Relaxed structures: SrF2

Biaxial strain was applied to SrF2 in the (001) plane. Positive strain is tensile. The atoms and the rest of the lattice relaxed, so that the only stress is the imposed one.

SrF2 (Fm-3m), relaxed in PBE (Quantum ESPRESSO):
{"group": "Fm-3m", "cell": {"a": 5.848}, "sites": [["F", "8c", 0.25, 0.25, 0.25], ["Sr", "4a", 0, 0, 0]]}

SrF2 (Fm-3m), +0.5% biaxial strain in the (001) plane, relaxed in PBE (Quantum ESPRESSO):
{"group": "I4/mmm", "cell": {"a": 4.156, "c": 5.828}, "sites": [["F", "4d", 0, 0.5, 0.25], ["Sr", "2a", 0, 0, 0]]}

SrF2 (Fm-3m), +1% biaxial strain in the (001) plane, relaxed in PBE (Quantum ESPRESSO):
{"group": "I4/mmm", "cell": {"a": 4.176, "c": 5.809}, "sites": [["F", "4d", 0, 0.5, 0.25], ["Sr", "2a", 0, 0, 0]]}

SrF2 (Fm-3m), +1.5% biaxial strain in the (001) plane, relaxed in PBE (Quantum ESPRESSO):
{"group": "I4/mmm", "cell": {"a": 4.197, "c": 5.791}, "sites": [["F", "4d", 0, 0.5, 0.25], ["Sr", "2a", 0, 0, 0]]}

SrF2 (Fm-3m), +1.5% biaxial strain in the (001) plane, other dimensions held, relaxed in PBE (Quantum ESPRESSO):
{"group": "I4/mmm", "cell": {"a": 4.197, "c": 5.848}, "sites": [["F", "4d", 0, 0.5, 0.25], ["Sr", "2a", 0, 0, 0]]}
